Relaxed structures: HfTa3C4

One point defect at a time was put into strained HfTa3C4: Hf-on-Ta antisite; N interstitial. The perfect cell has 32 atoms. Its lattice was held, and the atoms relaxed.

HfTa3C4 (R-3m), under +3% of biaxial strain in the (111) plane, relaxed in PBE:
{"group": "R-3m", "cell": {"a": 6.574, "c": 7.664}, "sites": [["C", "3b", 0, 0, 0.5], ["C", "9d", 0, 0.5, 0.5], ["Hf", "3a", 0, 0, 0], ["Ta", "9e", 0, 0.5, 0]]}

A neutral Hf-on-Ta antisite in HfTa3C4 (R-3m), under +3% of biaxial strain in the (111) plane, 32-atom cell, relaxed in PBE:
{"group": "C2/m", "cell": {"a": 9.15, "b": 13.148, "c": 7.664, "beta": 123.95}, "sites": [["C", "2a", 0, 0, 0], ["C", "2b", 0, 0.5, 0], ["C", "4f", 0.25, 0.25, 0.5], ["C", "4g", 0, 0.2501, 0], ["C", "4i", 0.2468, 0.5, 0.4999], ["C", "8j", 0.1248, 0.375, 0.7497], ["C", "8j", 0.1267, 0.1267, 0.7532], ["Hf", "2c", 0, 0, 0.5], ["Hf", "4h", 0, 0.2506, 0.5], ["Hf", "4i", 0.2491, 0.5, 0.9984], ["Ta", "2d", 0, 0.5, 0.5], ["Ta", "4e", 0.25, 0.25, 0], ["Ta", "8j", 0.1247, 0.3743, 0.2492], ["Ta", "8j", 0.1249, 0.126, 0.249]]}

A neutral N interstitial in HfTa3C4 (R-3m), under +3% of biaxial strain in the (111) plane, 32-atom cell, relaxed in PBE:
33
Lattice="0 0 -7.6644 0 -7.5907 2.5548 -6.5738 -3.7954 -2.5548" pbc="T T T"
Ta -4.992 -2.92 -7.694
Ta -1.686 -3.087 -7.531
C -6.543 -9.546 -6.426
C -4.911 -6.712 -6.433
C -6.554 -3.854 -6.426
C -3.291 -3.85 -6.432
C -1.635 -1.021 -6.428
Ta -3.287 -7.733 -5.184
Hf -6.562 -7.609 -5.108
Ta -1.653 -4.87 -5.092
Ta -4.726 -4.805 -5.138
Hf -3.284 -1.955 -5.148
Ta -0.003 -1.955 -5.148
C -4.91 -8.608 -3.876
C -6.089 -5.751 -3.871
C -3.229 -5.751 -3.871
C -4.91 -2.893 -3.866
C -1.635 -2.89 -3.868
Ta -6.546 -9.546 -2.594
Ta -4.726 -6.696 -2.604
Ta -1.653 -6.631 -2.649
Hf -6.562 -3.892 -2.634
Ta -3.287 -3.768 -2.558
C -3.291 -7.651 -1.31
C -6.554 -7.647 -1.316
C -4.911 -4.789 -1.309
C -1.641 -4.811 -1.306
C -3.369 -1.955 -1.316
N -0.852 -1.955 -1.316
Ta -1.686 -8.414 -0.211
Ta -4.992 -8.581 -0.048
Hf -3.292 -5.751 -0.039
C -1.641 -6.69 1.229
